Relaxed structures: Ti6Bi2P

The outermost plane of Ti on both faces of a (10-10) film of Ti6Bi2P was replaced by Sc, Zr or Ta. The film has 18 atoms in its cell. They relaxed, at the in-plane lattice that an earlier step gave it.

A (10-10) film of Ti6Bi2P, about 12 Å thick (on the ordered crystal's own axes), relaxed in PBEsol:
18
Lattice="7.2372 0 0 0 3.5124 0 0 0 23.7483" pbc="T T F"
Bi 0.035 0 6.481
Ti 4.936 1.756 6.72
Ti 2.782 0 7.283
Ti 5.3 0 8.74
Ti 0.996 1.756 8.692
P 3.586 1.756 8.783
Ti 2.759 0 10.229
Bi 0.003 0 10.816
Ti 4.934 1.756 11.012
Ti 1.315 1.756 12.736
Bi 3.622 0 12.933
Ti 6.377 0 13.519
Ti 1.682 0 15.008
P 7.205 1.756 14.965
Ti 4.614 1.756 15.057
Ti 6.4 0 16.465
Ti 1.318 1.756 17.028
Bi 3.653 0 17.268

A (10-10) film of Ti6Bi2P, about 12 Å thick (on the ordered crystal's own axes), with Sc for the outermost Ti, spin-polarized, relaxed in PBEsol:
18
Lattice="7.2372 0 0 0 3.5124 0 0 0 23.7888" pbc="T T F"
Sc 4.87 1.756 6.446
Bi 0.075 0 6.514
Ti 2.713 0 7.359
Ti 1.002 1.756 8.746
Ti 5.318 0 8.754
P 3.628 1.756 8.77
Ti 2.775 0 10.235
Bi 0.012 0 10.854
Ti 4.937 1.756 11.016
Ti 1.318 1.756 12.772
Bi 3.63 0 12.935
Ti 6.394 0 13.554
Ti 1.7 0 15.035
P 0.01 1.756 15.019
Ti 4.621 1.756 15.043
Ti 6.332 0 16.43
Bi 3.694 0 17.275
Sc 1.252 1.756 17.343

A (10-10) film of Ti6Bi2P, about 12 Å thick (on the ordered crystal's own axes), with Zr for the outermost Ti, relaxed in PBEsol:
18
Lattice="7.2372 0 0 0 3.5124 0 0 0 23.7888" pbc="T T F"
Bi 0.077 0 6.475
Zr 4.87 1.756 6.518
Ti 2.737 0 7.341
Ti 5.317 0 8.746
Ti 1 1.756 8.719
P 3.61 1.756 8.808
Ti 2.769 0 10.249
Bi 0.01 0 10.836
Ti 4.941 1.756 11.025
Ti 1.323 1.756 12.764
Bi 3.629 0 12.953
Ti 6.388 0 13.54
Ti 1.698 0 15.043
P 7.229 1.756 14.981
Ti 4.618 1.756 15.07
Ti 6.355 0 16.448
Bi 3.695 0 17.314
Zr 1.251 1.756 17.271

A (10-10) film of Ti6Bi2P, about 12 Å thick (on the ordered crystal's own axes), with Ta for the outermost Ti, relaxed in PBEsol:
18
Lattice="7.2372 0 0 0 3.5124 0 0 0 23.7888" pbc="T T F"
Bi 0.058 0 6.425
Ta 4.933 1.756 6.751
Ti 2.802 0 7.258
Ti 5.314 0 8.744
Ti 0.984 1.756 8.704
P 3.559 1.756 8.825
Ti 2.755 0 10.255
Bi 7.235 0 10.827
Ti 4.928 1.756 11.047
Ti 1.309 1.756 12.742
Bi 3.616 0 12.962
Ti 6.374 0 13.534
Ti 1.696 0 15.045
P 7.177 1.756 14.964
Ti 4.603 1.756 15.085
Ti 6.421 0 16.531
Ta 1.314 1.756 17.038
Bi 3.677 0 17.364
